Relaxed structures: In3PAsSb

Films of In3PAsSb were cut with (010) or (100) faces. Each has the bulk's composition, and bare surfaces. Indices refer to the conventional cell of the ordered crystal (Imm2). On the tetragonal axes of the simpler crystal in which P and As aren't told apart, (010) is of the type {100} and (100) is of the type {100}. The in-plane lattice was held at the bulk's, and all atoms relaxed.

The (010) surface of In3PAsSb (Imm2), 10.9 Å film, relaxed in PBEsol (VASP):
30
Lattice="4.3632 0 0 0 18.4474 0 0 0 21.7036" pbc="T T F"
Sb 0 10.742 6.051
As 0 4.883 6.264
P 0 16.916 6.423
In 2.182 3.577 6.904
In 2.182 15.736 7.012
In 2.182 9.386 7.087
In 0 12.209 8.48
Sb 2.182 1.392 8.632
In 0 6.096 8.627
P 2.182 7.491 8.745
As 2.182 13.718 8.663
In 0 18.102 8.695
In 2.182 3.12 10.852
As 0 4.639 10.852
In 2.182 8.939 10.852
Sb 0 10.672 10.852
In 2.182 15.23 10.852
P 0 16.677 10.852
P 2.182 7.491 12.958
As 2.182 13.718 13.04
In 0 18.102 13.009
Sb 2.182 1.392 13.071
In 0 6.096 13.077
In 0 12.209 13.224
In 2.182 9.386 14.616
In 2.182 15.736 14.692
In 2.182 3.577 14.799
P 0 16.916 15.281
As 0 4.883 15.44
Sb 0 10.742 15.653

The (100) surface of In3PAsSb (Imm2), 10.9 Å film, relaxed in PBEsol (VASP):
30
Lattice="18.4474 0 0 0 4.3637 0 0 0 21.7027" pbc="T T F"
Sb 1.428 0 6.039
As 13.905 0 6.292
P 7.467 0 6.406
In 8.683 2.182 6.914
In 2.825 2.182 7.017
In 15.136 2.182 7.072
In 0.001 0 8.493
In 12.625 0 8.62
Sb 10.885 2.182 8.619
In 6.309 0 8.689
As 4.804 2.182 8.713
P 17.052 2.182 8.709
Sb 1.548 0 10.851
P 7.723 0 10.851
As 14.086 0 10.851
In 3.268 2.182 10.851
In 9.155 2.182 10.851
In 15.63 2.182 10.851
In 6.309 0 13.014
As 4.804 2.182 12.989
P 17.052 2.182 12.994
In 12.625 0 13.082
Sb 10.885 2.182 13.084
In 0.001 0 13.209
In 15.136 2.182 14.631
In 2.825 2.182 14.685
In 8.683 2.182 14.789
P 7.467 0 15.297
As 13.905 0 15.411
Sb 1.428 0 15.663
